Cubic Ta6SnSi from first principles

This crystal was built from Nb6SnSi (Pm-3; itself made from Nb3Sn by substitution) by replacing Nb by Ta.

Method
PBEsol: plane-wave DFT (ABINIT), gave the structure
PET-OMat-S: machine-learned potential, relaxed for itself
r2SCAN: meta-GGA DFT (VASP), relaxed for itself
PBE: plane-wave DFT (VASP), relaxed for itself

Computing times, on virtual CPUs of a shared server
Method | k-points | One run
PBEsol (ABINIT) | 7×7×7 | 3 min on 6 CPUs
PBE (VASP) | 7×7×7 | not given
r2SCAN (VASP) | 7×7×7 | not given
PET-OMat-S | n/a | under 1 s on 1 CPU
One run is the wall time to compute the 8-atom cell from scratch, at fixed geometry with those k-points, plus any analysis of its bands, orbitals and charges, which differs between methods.

The density of states is a broadened average over interpolated bands, and can be 20% or more from the value at the Fermi level itself.

Structure
The crystal is cubic (Pm-3). Its primitive cell in extended XYZ format, in Å:
8
Lattice="5.1725 0 0 0 0 5.1725 0 -5.1725 0" pbc="T T T"
Si 2.586 -2.586 2.586
Ta 1.319 0 2.586
Ta 3.854 0 2.586
Ta 0 -2.586 1.319
Ta 0 -2.586 3.854
Ta 2.586 -1.319 0
Ta 2.586 -3.854 0
Sn 0 0 0

Properties
Method | Formation energy (eV/atom) | Volume per atom (Å³) | Bulk modulus (GPa) | Density of states at E_F (states/eV per atom)
PBEsol | −0.162 | 17.30 | n/a | 1.11
PET-OMat-S | −0.128 | 17.91 | 190 | n/a
r2SCAN | −0.148 | 17.65 | n/a | 1.06
PBE | −0.109 | 17.89 | n/a | 1.13

It has no band gap in PBEsol, and the states at the Fermi level are mainly Ta d.

Stability
At 0 K, PET-OMat-S finds no imaginary vibration in a supercell of 64 atoms.